Relaxed structures: GaSb

Films of GaSb with (100) faces were cut to different thicknesses. Each has the bulk's composition, and bare surfaces. The in-plane lattice was held at the bulk's, and all atoms relaxed.

GaSb (I-4m2), relaxed in r2SCAN (VASP):
{"group": "I-4m2", "cell": {"a": 5.465, "c": 3.135}, "sites": [["Ga", "2d", 0, 0.5, 0.75], ["Sb", "2a", 0, 0, 0]]}

The (100) surface of GaSb (I-4m2), 8.2 Å film, relaxed in r2SCAN (VASP):
6
Lattice="5.4653 0 0 0 3.1348 0 0 0 18.4365" pbc="T T F"
Sb 2.733 1.694 6.394
Ga 0 1.905 6.7
Sb 0 0.249 9.218
Ga 2.733 1.173 9.218
Ga 0 1.905 11.737
Sb 2.733 1.694 12.043

The (100) surface of GaSb (I-4m2), 8.2 Å film, relaxed in PBEsol (GPAW):
6
Lattice="5.4365 0 0 0 3.0783 0 0 0 18.4365" pbc="T T F"
Sb 2.718 1.741 6.421
Ga 0 1.771 6.669
Sb 0 0.212 9.218
Ga 2.718 1.23 9.218
Ga 0 1.771 11.767
Sb 2.718 1.741 12.016

The (100) surface of GaSb (I-4m2), 10.9 Å film, relaxed in r2SCAN (VASP):
8
Lattice="5.4653 0 0 0 3.1348 0 0 0 21.1548" pbc="T T F"
Sb 2.733 1.954 5.792
Ga 0 1.963 6.715
Ga 2.733 0.399 8.28
Sb 0 0.386 9.196
Sb 2.733 1.954 11.959
Ga 0 1.967 12.874
Ga 2.733 0.395 14.44
Sb 0 0.387 15.363

The (100) surface of GaSb (I-4m2), 13.6 Å film, relaxed in r2SCAN (VASP):
10
Lattice="5.4653 0 0 0 3.1348 0 0 0 23.8731" pbc="T T F"
Sb 2.733 1.644 6.391
Ga 0 1.849 6.927
Ga 2.733 0.982 9.118
Sb 0 0.216 9.362
Sb 2.733 1.723 11.937
Ga 0 2.219 11.937
Sb 0 0.216 14.511
Ga 2.733 0.982 14.755
Ga 0 1.849 16.947
Sb 2.733 1.644 17.482

The (100) surface of GaSb (I-4m2), 13.6 Å film, relaxed in PBEsol (GPAW):
10
Lattice="5.4365 0 0 0 3.0783 0 0 0 23.8731" pbc="T T F"
Sb 2.718 1.59 6.337
Ga 0 1.804 6.786
Ga 2.718 0.997 9.092
Sb 0 0.15 9.283
Sb 2.718 1.646 11.937
Ga 0 2.353 11.937
Sb 0 0.15 14.59
Ga 2.718 0.997 14.782
Ga 0 1.804 17.087
Sb 2.718 1.59 17.536

The (100) surface of GaSb (I-4m2), 16.3 Å film, relaxed in r2SCAN (VASP):
12
Lattice="5.4653 0 0 0 3.1348 0 0 0 26.5913" pbc="T T F"
Sb 2.733 1.548 6.278
Ga 0 1.783 6.819
Ga 2.733 0.912 9
Sb 0 0.139 9.301
Sb 2.733 1.702 11.852
Ga 0 2.536 12.031
Ga 2.733 0.969 14.56
Sb 0 0.135 14.74
Sb 2.733 1.707 17.291
Ga 0 2.479 17.592
Ga 2.733 0.216 19.772
Sb 0 3.116 20.313

The (100) surface of GaSb (I-4m2), 16.3 Å film, relaxed in PBEsol (GPAW):
12
Lattice="5.4365 0 0 0 3.0783 0 0 0 26.5913" pbc="T T F"
Sb 2.718 1.546 6.266
Ga 0 1.755 6.855
Ga 2.718 0.89 8.97
Sb 0 0.129 9.346
Sb 2.718 1.67 11.808
Ga 0 2.476 12.085
Ga 2.718 0.937 14.507
Sb 0 0.131 14.784
Sb 2.718 1.668 17.246
Ga 0 2.429 17.622
Ga 2.718 0.215 19.737
Sb 0 0.006 20.325
